Computed properties of Ba2Pd4PAs3 (P4mm)

The starting structure is that of BaPd2As2 (P4/mmm), with 1/4 of the As replaced by P in one ordered arrangement.

PBE: plane-wave DFT (VASP), gave the structure
PET-OMat-S: machine-learned potential, relaxed for itself

Computing times, on virtual CPUs of a shared server
Method | k-points | One run
PBE (VASP) | 7×7×3 | 3.5 min on 1 CPU
PET-OMat-S | n/a | under 1 s on 1 CPU
One run is the wall time to compute the 10-atom cell from scratch, at fixed geometry with those k-points, plus any analysis of its bands, orbitals and charges, which differs between methods.

The density of states is a broadened average over interpolated bands, and can be 20% or more from the value at the Fermi level itself. The orbitals' densities at the program's own Fermi level add up to more than the PBE density of states. Two such values in three are over 10% too low, and some by half. The formation energy's elemental references include orthorhombic P.

Tetragonal, P4mm (No. 99), with a = 4.376 Å, c = 11.693 Å
P 1b (1/2, 1/2, 0.8542)
As 1b (1/2, 1/2, 0.3625), 1b (1/2, 1/2, 0.1316), 1b (1/2, 1/2, 0.6377)
Pd 2c (0, 1/2, 0.2480), 2c (0, 1/2, 0.7598)
Ba 1a (0, 0, 0.9984), 1a (0, 0, 0.4999)

Method | Formation energy (eV/atom) | Volume per atom (Å³) | Bulk modulus (GPa) | Density of states at E_F (states/eV per atom)
PBE | −0.761 | 22.39 | n/a | 0.41
PET-OMat-S | −0.757 | 22.37 | 59 | n/a

It has no band gap in PBE, and the states at the Fermi level are mainly Pd d.

At 0 K, PET-OMat-S finds no imaginary vibration in a supercell of 40 atoms.